Relaxed structures: Hf2ZrO6

In Hf2ZrO6, every O atom was replaced by S or Se. Each began in the structure of Hf2ZrO6, and the atoms and the lattice relaxed within its symmetry.

Hf2ZrO6 (P-3m1), unstable to distortion according to a learned potential, relaxed in PBE (VASP):
{"group": "P-3m1", "cell": {"a": 3.597, "c": 8.813}, "sites": [["Hf", "2d", "1/3", "2/3", 0.8347], ["O", "2c", 0, 0, 0.2475], ["O", "2d", "1/3", "2/3", 0.0828], ["O", "2d", "1/3", "2/3", 0.5853], ["Zr", "1b", 0, 0, 0.5]]}

Hf2ZrS6 (P-3m1), unstable to distortion according to a learned potential, relaxed in PBE (VASP):
{"group": "P-3m1", "cell": {"a": 4.42, "c": 10.731}, "sites": [["Hf", "2d", "1/3", "2/3", 0.835], ["S", "2c", 0, 0, 0.2462], ["S", "2d", "1/3", "2/3", 0.0841], ["S", "2d", "1/3", "2/3", 0.5855], ["Zr", "1b", 0, 0, 0.5]]}

Hf2ZrSe6 (P-3m1), unstable to distortion according to a learned potential, relaxed in PBE (VASP):
{"group": "P-3m1", "cell": {"a": 4.649, "c": 11.36}, "sites": [["Hf", "2d", "1/3", "2/3", 0.8343], ["Se", "2c", 0, 0, 0.2471], ["Se", "2d", "1/3", "2/3", 0.0836], ["Se", "2d", "1/3", "2/3", 0.586], ["Zr", "1b", 0, 0, 0.5]]}
